Relaxed structures: C6H9N3S2

In C6H9N3S2, every S atom was replaced by Se or Te. Each began in the structure of C6H9N3S2, and the atoms and the lattice relaxed within its symmetry.

C6H9N3S2 (P21), relaxed in HSE06+D3 (VASP):
{"group": "P2_1", "cell": {"a": 6.046, "b": 7.695, "c": 10.207, "beta": 91.17}, "sites": [["C", "2a", 0.1298, 0.4764, 0.4637], ["C", "2a", 0.3191, 0.5853, 0.6252], ["C", "2a", 0.3754, 0.6269, 0.7646], ["C", "2a", 0.3776, 0.4649, 0.8522], ["C", "2a", 0.4279, 0.6274, 0.5133], ["C", "2a", 0.447, 0.5093, 0.9927], ["H", "2a", 0.0065, 0.4087, 0.4052], ["H", "2a", 0.0456, 0.4403, 0.9055], ["H", "2a", 0.0972, 0.3874, 0.7484], ["H", "2a", 0.1734, 0.2522, 0.8758], ["H", "2a", 0.2577, 0.7203, 0.8045], ["H", "2a", 0.3359, 0.5644, 0.314], ["H", "2a", 0.4213, 0.1984, 0.5023], ["H", "2a", 0.4617, 0.1872, 0.2278], ["H", "2a", 0.4962, 0.3705, 0.8154], ["N", "2a", 0.1321, 0.4908, 0.5923], ["N", "2a", 0.157, 0.3801, 0.8449], ["N", "2a", 0.3051, 0.5576, 0.4123], ["S", "2a", 0.2495, 0.5502, 0.0993], ["S", "2a", 0.2811, 0.0171, 0.9781]]}

C6H9N3S2 (P21), relaxed in r2SCAN+rVV10+SOC (our DFT code):
{"group": "P2_1", "cell": {"a": 6.104, "b": 7.385, "c": 10.172, "beta": 91.72}, "sites": [["C", "2a", 0.1382, 0.0216, 0.542], ["C", "2a", 0.3175, 0.9111, 0.3807], ["C", "2a", 0.3607, 0.039, 0.1538], ["C", "2a", 0.3642, 0.8687, 0.2408], ["C", "2a", 0.4205, 0.9957, 0.0127], ["C", "2a", 0.4338, 0.8677, 0.494], ["H", "2a", 0.0191, 0.0904, 0.6005], ["H", "2a", 0.0273, 0.0598, 0.0985], ["H", "2a", 0.0871, 0.1174, 0.2565], ["H", "2a", 0.1522, 0.2569, 0.1273], ["H", "2a", 0.2436, 0.7729, 0.199], ["H", "2a", 0.3484, 0.9307, 0.6944], ["H", "2a", 0.4147, 0.2952, 0.4893], ["H", "2a", 0.4752, 0.3051, 0.7663], ["H", "2a", 0.4789, 0.1381, 0.1927], ["N", "2a", 0.1324, 0.0078, 0.4125], ["N", "2a", 0.1402, 0.1249, 0.1599], ["N", "2a", 0.3172, 0.9389, 0.5948], ["S", "2a", 0.2173, 0.9622, 0.9007], ["S", "2a", 0.3109, 0.4805, 0.0137]]}

C6H9N3Se2 (P21), unstable to distortion according to a learned potential, relaxed in HSE06+D3 (VASP):
{"group": "P2_1", "cell": {"a": 6.381, "b": 8.012, "c": 10.378, "beta": 90.26}, "sites": [["C", "2a", 0.1676, 0.4754, 0.4692], ["C", "2a", 0.3432, 0.5808, 0.6276], ["C", "2a", 0.3931, 0.4667, 0.8518], ["C", "2a", 0.3935, 0.6217, 0.7645], ["C", "2a", 0.4476, 0.6221, 0.5171], ["C", "2a", 0.4546, 0.51, 0.9889], ["H", "2a", 0.0522, 0.4104, 0.4118], ["H", "2a", 0.0776, 0.445, 0.9033], ["H", "2a", 0.1301, 0.3926, 0.7489], ["H", "2a", 0.1958, 0.2626, 0.8749], ["H", "2a", 0.2814, 0.7121, 0.8034], ["H", "2a", 0.3612, 0.5641, 0.3214], ["H", "2a", 0.4108, 0.1922, 0.499], ["H", "2a", 0.4524, 0.1797, 0.2285], ["H", "2a", 0.4941, 0.8757, 0.1847], ["N", "2a", 0.168, 0.4884, 0.5957], ["N", "2a", 0.1836, 0.3857, 0.844], ["N", "2a", 0.3334, 0.5547, 0.4182], ["Se", "2a", 0.2491, 0.5603, 0.1023], ["Se", "2a", 0.2655, 0.0153, 0.9777]]}

C6H9N3Se2 (P21), unstable to distortion according to a learned potential, relaxed in r2SCAN+D3(BJ) (our DFT code):
{"group": "P2_1", "cell": {"a": 6.428, "b": 7.76, "c": 10.344, "beta": 92.43}, "sites": [["C", "2a", 0.1703, 0.0217, 0.5339], ["C", "2a", 0.3395, 0.9178, 0.3754], ["C", "2a", 0.3728, 0.037, 0.1503], ["C", "2a", 0.3812, 0.8765, 0.238], ["C", "2a", 0.4257, 0.994, 0.0125], ["C", "2a", 0.4504, 0.8751, 0.4871], ["H", "2a", 0.0551, 0.0538, 0.0967], ["H", "2a", 0.0578, 0.086, 0.5915], ["H", "2a", 0.1147, 0.1088, 0.2526], ["H", "2a", 0.1707, 0.2432, 0.1259], ["H", "2a", 0.2676, 0.7833, 0.1981], ["H", "2a", 0.3698, 0.9306, 0.6837], ["H", "2a", 0.4067, 0.3045, 0.496], ["H", "2a", 0.4656, 0.3179, 0.769], ["H", "2a", 0.4842, 0.1331, 0.1877], ["N", "2a", 0.162, 0.1168, 0.1573], ["N", "2a", 0.1643, 0.0099, 0.4065], ["N", "2a", 0.3403, 0.9419, 0.5861], ["Se", "2a", 0.2151, 0.9489, 0.8941], ["Se", "2a", 0.2976, 0.4836, 0.0178]]}

C6H9N3Te2 (P21), relaxed in rVV10 (our DFT code):
{"group": "P2_1", "cell": {"a": 7.033, "b": 6.818, "c": 10.827, "beta": 92.68}, "sites": [["C", "2a", 0.1531, 0.9547, 0.4291], ["C", "2a", 0.284, 0.1007, 0.5909], ["C", "2a", 0.3223, 0.1426, 0.7259], ["C", "2a", 0.3393, 0.9519, 0.8041], ["C", "2a", 0.3747, 0.1707, 0.4894], ["C", "2a", 0.4037, 0.9701, 0.9383], ["H", "2a", 0.0473, 0.9258, 0.8412], ["H", "2a", 0.0668, 0.8608, 0.3682], ["H", "2a", 0.1012, 0.8475, 0.6964], ["H", "2a", 0.1603, 0.7104, 0.8302], ["H", "2a", 0.2108, 0.2353, 0.7647], ["H", "2a", 0.3193, 0.0926, 0.2959], ["H", "2a", 0.4375, 0.8513, 0.7588], ["H", "2a", 0.4567, 0.2235, 0.7398], ["H", "2a", 0.4885, 0.2763, 0.4808], ["N", "2a", 0.1452, 0.9653, 0.5515], ["N", "2a", 0.1459, 0.8493, 0.791], ["N", "2a", 0.2896, 0.0768, 0.388], ["Te", "2a", 0.2142, 0.0843, 0.0629], ["Te", "2a", 0.3045, 0.5256, 0.0309]]}

C6H9N3Te2 (P21), relaxed in r2SCAN+D3(BJ) (our DFT code):
{"group": "P2_1", "cell": {"a": 7.094, "b": 6.651, "c": 10.743, "beta": 91.73}, "sites": [["C", "2a", 0.1575, 0.956, 0.436], ["C", "2a", 0.2849, 0.1032, 0.5974], ["C", "2a", 0.322, 0.1431, 0.7327], ["C", "2a", 0.34, 0.947, 0.8085], ["C", "2a", 0.3725, 0.1782, 0.4952], ["C", "2a", 0.4026, 0.9591, 0.9431], ["H", "2a", 0.055, 0.9225, 0.8485], ["H", "2a", 0.0735, 0.8601, 0.3753], ["H", "2a", 0.1069, 0.845, 0.7024], ["H", "2a", 0.163, 0.7026, 0.8345], ["H", "2a", 0.2101, 0.2337, 0.7734], ["H", "2a", 0.318, 0.101, 0.3019], ["H", "2a", 0.4368, 0.8459, 0.761], ["H", "2a", 0.4526, 0.2278, 0.7465], ["H", "2a", 0.483, 0.2877, 0.4856], ["N", "2a", 0.1502, 0.9642, 0.5585], ["N", "2a", 0.1503, 0.8443, 0.7966], ["N", "2a", 0.2895, 0.0831, 0.3941], ["Te", "2a", 0.2188, 0.0878, 0.0664], ["Te", "2a", 0.3122, 0.5234, 0.0304]]}
